Relaxed structures: In5AlAs6

In In5AlAs6, every As atom was replaced by N or Sb. Each began in the structure of In5AlAs6, and the atoms and the lattice relaxed within its symmetry.

In5AlN6 (P3m1), relaxed in r2SCAN (VASP):
{"group": "P3m1", "cell": {"a": 3.461, "c": 17.075}, "sites": [["Al", "1a", 0, 0, 0.1223], ["In", "1a", 0, 0, 0.6249], ["In", "1b", "1/3", "2/3", 0.2812], ["In", "1b", "1/3", "2/3", 0.7966], ["In", "1c", "2/3", "1/3", 0.4532], ["In", "1c", "2/3", "1/3", 0.968], ["N", "1a", 0, 0, 0.0133], ["N", "1a", 0, 0, 0.4986], ["N", "1b", "1/3", "2/3", 0.1527], ["N", "1b", "1/3", "2/3", 0.6703], ["N", "1c", "2/3", "1/3", 0.327], ["N", "1c", "2/3", "1/3", 0.8419]]}

In5AlN6 (P3m1), relaxed in PBEsol (VASP):
{"group": "P3m1", "cell": {"a": 3.453, "c": 17.028}, "sites": [["Al", "1a", 0, 0, 0.1228], ["In", "1a", 0, 0, 0.6249], ["In", "1b", "1/3", "2/3", 0.2813], ["In", "1b", "1/3", "2/3", 0.7965], ["In", "1c", "2/3", "1/3", 0.4533], ["In", "1c", "2/3", "1/3", 0.9679], ["N", "1a", 0, 0, 0.013], ["N", "1a", 0, 0, 0.4986], ["N", "1b", "1/3", "2/3", 0.1528], ["N", "1b", "1/3", "2/3", 0.6702], ["N", "1c", "2/3", "1/3", 0.3271], ["N", "1c", "2/3", "1/3", 0.8418]]}
